Crystal record: K3SbO4 (Imm2)

This crystal was derived from Cs3BiO4 (Imm2) by replacing Bi by Sb, then replacing Cs by K.

We optimised the atoms and lattice with plane-wave HSE06 in VASP, keeping the symmetry. For comparison we relaxed it with r2SCAN (VASP) and the machine-learned potential SevenNet-l3i5+D3(BJ).

Computing times, on virtual CPUs of a shared Intel Xeon server
Method | k-points | One run
HSE06 (VASP) | 3×3×3 | not given
r2SCAN (VASP) | 5×5×5 | not given
SCAN (GPAW) | 5×5×5 | 18 min on 2 CPUs
SCAN0 (VASP) | 3×3×3 | not given
HSE06+BSE (VASP) | 5×5×5 | not given
SevenNet-l3i5+D3(BJ) | n/a | under 1 s on 1 CPU
One run is the wall time to compute the 8-atom cell from scratch, at fixed geometry with those k-points, plus any analysis of its bands, orbitals and charges, which differs between methods. Semilocal runs correct the energies, forces and stresses of HSE06 (VASP) for a coarse k-mesh, and a single run's time leaves them out. The time of a method with +BSE in its name includes its semilocal bands and screening, but not the run whose gap it borrows.

A machine-learned potential finds that this structure, once disturbed, distorts and gains at least 56 meV per atom. Spin-orbit coupling is left out of the properties listed below, though the crystal holds Sb. The HSE06 k-mesh is coarse, which can put its gap about 0.05 eV off.

Band gap (eV): HSE06 gives 3.91, r2SCAN gives 2.88
Formation energy (eV/atom): HSE06 gives −1.526, r2SCAN gives −1.671, SevenNet-l3i5+D3(BJ) gives −1.590
Volume per atom (Å³): HSE06 gives 23.71, r2SCAN gives 22.67, SevenNet-l3i5+D3(BJ) gives 22.01
Harmonic-mean electron mass (m_e): HSE06 gives 0.511, r2SCAN gives 0.508

In HSE06 the gap is direct; the valence edge is mainly O p; the conduction edge is mainly O p, O s and K s. HLE16 in the program VASP disagrees on the harmonic-mean electron mass, giving 0.814 m_e. SCAN0 typically makes a semiconductor's gap 0.7 eV too wide. The hybrid SCAN0 in the program VASP disagrees on the band gap, giving 4.90 eV. Excitons were added by the Bethe-Salpeter equation (HSE06+BSE, in VASP), on r2SCAN bands moved rigidly to the gap of HSE06. In tests, such excitons' binding energies lay 10 to 90% above those of published calculations. The ions are held still. In a polar crystal their screening weakens the real binding, at times severalfold if it is well under 1 eV. HSE06's gap is often 1 to 3 eV too narrow in a wide-gap crystal, and about 1 eV in a thin film, which puts the excitons too low by as much, and an index up to 15% too high. In HSE06+BSE, the lowest direct exciton's binding energy is 1.75 eV and the lowest bright exciton's energy is 2.85 eV. The binding energy counts from the smallest direct gap, and that exciton is dark or weak.

At 0 K, SevenNet-l3i5+D3(BJ) finds it unstable, with imaginary vibration at the zone centre (down to 111i cm⁻¹).

The crystal is orthorhombic (Imm2). Its primitive cell in extended XYZ format, in Å:
8
Lattice="-3.2032 4.2962 3.4453 3.2032 -4.2962 3.4453 3.2032 4.2962 -3.4453" pbc="T T T"
O 1.551 4.296 -1.263
O 1.653 0 2.182
O 0 2.723 0.827
O 0 5.869 0.827
K 0 0 0.314
K 0 1.945 3.249
K 3.203 2.351 -0.196
Sb 3.203 0 3.239